Relaxed structures: PbTiCl3I3

Sheets with different numbers of (0001) layers were taken from layered PbTiCl3I3, stacked as in the bulk. Indices refer to the conventional cell of the ordered crystal (P3). Each sheet stands free in vacuum, and its atoms and in-plane lattice relaxed.

A sheet of PbTiCl3I3 (P3), 1 layer, relaxed in PBE+D3(BJ) (GPAW):
8
Lattice="7.2349 0 0 -3.6174 6.2656 0 0 0 15.9888" pbc="T T F"
Cl 2.747 0.348 6.473
Cl 5.56 2.205 6.473
Cl 2.546 3.713 6.473
Ti 3.617 2.089 7.683
Pb 0 0 7.764
I 4.716 0.172 9.495
I 1.409 2.095 9.495
I 4.727 3.998 9.495

A sheet of PbTiCl3I3 (P3), 2 layers, relaxed in PBE+D3(BJ) (GPAW):
16
Lattice="7.1988 0 0 -3.5994 6.2343 0 0 0 22.0992" pbc="T T F"
Cl 2.742 0.339 6.441
Cl 5.534 2.205 6.441
Cl 2.522 3.69 6.441
Pb 0 0 7.687
Ti 3.599 2.078 7.676
I 4.7 0.146 9.452
I 1.376 2.091 9.452
I 4.723 3.997 9.452
Cl 2.768 0.321 12.633
Cl 5.537 2.237 12.633
Cl 2.494 3.677 12.633
Pb 0 0 13.859
Ti 3.599 2.078 13.851
I 4.718 0.17 15.645
I 1.388 2.064 15.645
I 4.693 4.001 15.645
